Relaxed structures: Sr5CaO6

In Sr5CaO6, every Ca atom was replaced by Mg, Zn or Cd. Each began in the structure of Sr5CaO6, and the atoms and the lattice relaxed within its symmetry.

Sr5CaO6 (C2/m), relaxed in mBEEF (VASP):
{"group": "C2/m", "cell": {"a": 6.298, "b": 10.904, "c": 6.289, "beta": 109.46}, "sites": [["Ca", "2d", 0, 0.5, 0.5], ["O", "4i", 0.2426, 0.5, 0.2554], ["O", "8j", 0.2441, 0.3379, 0.746], ["Sr", "2a", 0, 0, 0], ["Sr", "4g", 0, 0.335, 0], ["Sr", "4h", 0, 0.1669, 0.5]]}

Sr5CaO6 (C2/m), relaxed in r2SCAN+D3(BJ)-ATM (our DFT code):
{"group": "C2/m", "cell": {"a": 6.232, "b": 10.795, "c": 6.227, "beta": 109.48}, "sites": [["Ca", "2d", 0, 0.5, 0.5], ["O", "4i", 0.2419, 0.5, 0.2561], ["O", "8j", 0.2436, 0.3383, 0.7455], ["Sr", "2a", 0, 0, 0], ["Sr", "4g", 0, 0.3347, 0], ["Sr", "4h", 0, 0.1669, 0.5]]}

Sr5MgO6 (C2/m), relaxed in r2SCAN+D3(BJ)-ATM (our DFT code):
{"group": "C2/m", "cell": {"a": 6.147, "b": 10.66, "c": 6.12, "beta": 109.49}, "sites": [["Mg", "2d", 0, 0.5, 0.5], ["O", "4i", 0.2304, 0.5, 0.266], ["O", "8j", 0.236, 0.3442, 0.7395], ["Sr", "2a", 0, 0, 0], ["Sr", "4g", 0, 0.3363, 0], ["Sr", "4h", 0, 0.1672, 0.5]]}

Sr5ZnO6 (C2/m), unstable to distortion according to a learned potential, relaxed in PBEsol (our DFT code):
{"group": "C2/m", "cell": {"a": 6.08, "b": 10.757, "c": 6.069, "beta": 107.82}, "sites": [["O", "4i", 0.2137, 0.5, 0.2921], ["O", "8j", 0.2412, 0.1661, 0.2403], ["Sr", "2a", 0, 0, 0], ["Sr", "4g", 0, 0.3368, 0], ["Sr", "4h", 0, 0.1705, 0.5], ["Zn", "2d", 0, 0.5, 0.5]]}

Sr5ZnO6 (C2/m), unstable to distortion according to a learned potential, relaxed in r2SCAN+D3(BJ)-ATM (our DFT code):
{"group": "C2/m", "cell": {"a": 6.103, "b": 10.786, "c": 6.089, "beta": 107.98}, "sites": [["O", "4i", 0.2135, 0.5, 0.2913], ["O", "8j", 0.2436, 0.1649, 0.2423], ["Sr", "2a", 0, 0, 0], ["Sr", "4g", 0, 0.3369, 0], ["Sr", "4h", 0, 0.1702, 0.5], ["Zn", "2d", 0, 0.5, 0.5]]}

Sr5CdO6 (C2/m), relaxed in PBEsol (our DFT code):
{"group": "C2/m", "cell": {"a": 6.188, "b": 10.717, "c": 6.176, "beta": 109.47}, "sites": [["Cd", "2d", 0, 0.5, 0.5], ["O", "4i", 0.2461, 0.5, 0.2526], ["O", "8j", 0.2472, 0.3357, 0.7489], ["Sr", "2a", 0, 0, 0], ["Sr", "4g", 0, 0.3362, 0], ["Sr", "4h", 0, 0.1672, 0.5]]}

Sr5CdO6 (C2/m), relaxed in mBEEF (VASP):
{"group": "C2/m", "cell": {"a": 6.276, "b": 10.872, "c": 6.263, "beta": 109.44}, "sites": [["Cd", "2d", 0, 0.5, 0.5], ["O", "4i", 0.2454, 0.5, 0.2533], ["O", "8j", 0.2469, 0.3361, 0.7488], ["Sr", "2a", 0, 0, 0], ["Sr", "4g", 0, 0.3366, 0], ["Sr", "4h", 0, 0.1673, 0.5]]}

Sr5CdO6 (C2/m), relaxed in r2SCAN+D3(BJ)-ATM (our DFT code):
{"group": "C2/m", "cell": {"a": 6.21, "b": 10.758, "c": 6.198, "beta": 109.46}, "sites": [["Cd", "2d", 0, 0.5, 0.5], ["O", "4i", 0.2447, 0.5, 0.254], ["O", "8j", 0.2463, 0.3365, 0.7482], ["Sr", "2a", 0, 0, 0], ["Sr", "4g", 0, 0.3361, 0], ["Sr", "4h", 0, 0.1672, 0.5]]}
